Crystal record: Fe5PtPd4 (Cmmm)

This crystal was built from Fe5CoNi4 (Cmmm; itself made from NiFe by substitution) by replacing Ni by Pd, then replacing Co by Pt.

VASP relaxed the cell in PBEsol, with PBE PAW potentials (Fe, Pd, Pt), a 500 eV cutoff, Gaussian smearing of 0.1 eV. That geometry also served for r2SCAN (VASP). A copy was also relaxed with the machine-learned potential MACE-MPA-0.

Computing times, on virtual CPUs of a shared Intel Xeon server
Method | k-points | One run
PBEsol (VASP) | 8×8×8 | not given
r2SCAN (VASP) | 8×8×8 | not given
SCAN+rVV10 (VASP) | 8×8×8 | not given
MACE-MPA-0 | n/a | under 1 s on 1 CPU
PBEsol+DMFT (w2dynamics) | 10×10×10 | 23 min on 16 CPUs
One run is the wall time to compute the 10-atom cell from scratch, at fixed geometry with those k-points, plus any analysis of its bands, orbitals and charges, which differs between methods. DMFT's k-points and times are for primitive cells, which can have fewer atoms, and one run covers its bands and all the iterations of its loop.

The spins were started parallel, and another order may lie lower.

The crystal is orthorhombic (Cmmm). Its primitive cell in JSON:
{"lattice_angstrom": [[0.0, 0.0, -3.7064], [-3.7766, 0.0, 0.0], [-1.8883, 9.444, 0.0]], "species": ["Fe", "Fe", "Fe", "Fe", "Fe", "Pt", "Pd", "Pd", "Pd", "Pd"], "fractional": [[0.0, 0.0997, 0.8006], [0.0, 0.5, 0.0], [0.0, 0.9003, 0.1994], [0.0, 0.2998, 0.4005], [0.0, 0.7002, 0.5995], [0.5, 0.0, 0.0], [0.5, 0.3992, 0.2016], [0.5, 0.7998, 0.4004], [0.5, 0.2002, 0.5996], [0.5, 0.6008, 0.7984]]}

Formation energy (eV/atom): PBEsol gives −0.069, MACE-MPA-0 gives −0.091
Spin moment per atom (μB): PBEsol gives 1.62, r2SCAN gives 1.74
Volume per atom (Å³): PBEsol gives 13.22, MACE-MPA-0 gives 14.04
Bulk modulus (GPa): MACE-MPA-0 gives 175

It has no band gap in PBEsol, and the states at the Fermi level are mainly Fe d. Dynamical mean-field theory (PBEsol+DMFT in w2dynamics; U = 6.6 eV and J = 0.82 eV on Fe d; U = 5.1 eV and J = 0.7 eV on Pd d) describes the paramagnet at 600 K. Such results depend on U and J. The paramagnet is a bad metal, in which d electrons of Fe scatter too strongly to form quasiparticles, so it has no mass enhancement. It has unscreened d moments of up to 2.7 μB.

At 0 K, MACE-MPA-0 finds no imaginary vibration in a supercell of 40 atoms.